Relaxed structures: Al4GaP4As

In Al4GaP4As, every P atom was replaced by N or Sb. Each began in the structure of Al4GaP4As, and the atoms and the lattice relaxed within its symmetry.

Al4GaN4As (Imm2), relaxed in PBEsol:
{"group": "Imm2", "cell": {"a": 3.259, "b": 3.262, "c": 23.552}, "sites": [["Al", "2b", 0, 0.5, 0.002], ["Al", "2b", 0, 0.5, 0.1753], ["Al", "2b", 0, 0.5, 0.5889], ["Al", "2b", 0, 0.5, 0.822], ["As", "2a", 0, 0, 0.7487], ["Ga", "2b", 0, 0.5, 0.4119], ["N", "2a", 0, 0, 0.1327], ["N", "2a", 0, 0, 0.3643], ["N", "2a", 0, 0, 0.5453], ["N", "2a", 0, 0, 0.9591]]}

Al4GaSb4As (Imm2), relaxed in r2SCAN:
{"group": "Imm2", "cell": {"a": 4.296, "b": 4.298, "c": 30.267}, "sites": [["Al", "2b", 0, 0.5, 0.2062], ["Al", "2b", 0, 0.5, 0.603], ["Al", "2b", 0, 0.5, 0.7944], ["Al", "2b", 0, 0.5, 0.9995], ["As", "2a", 0, 0, 0.7504], ["Ga", "2b", 0, 0.5, 0.3968], ["Sb", "2a", 0, 0, 0.1547], ["Sb", "2a", 0, 0, 0.3459], ["Sb", "2a", 0, 0, 0.5513], ["Sb", "2a", 0, 0, 0.9479]]}

Al4GaSb4As (Imm2), relaxed in PBEsol:
{"group": "Imm2", "cell": {"a": 4.287, "b": 4.288, "c": 30.142}, "sites": [["Al", "2b", 0, 0.5, 0.2063], ["Al", "2b", 0, 0.5, 0.603], ["Al", "2b", 0, 0.5, 0.7944], ["Al", "2b", 0, 0.5, 0.9995], ["As", "2a", 0, 0, 0.7504], ["Ga", "2b", 0, 0.5, 0.3968], ["Sb", "2a", 0, 0, 0.1547], ["Sb", "2a", 0, 0, 0.3459], ["Sb", "2a", 0, 0, 0.5512], ["Sb", "2a", 0, 0, 0.9478]]}
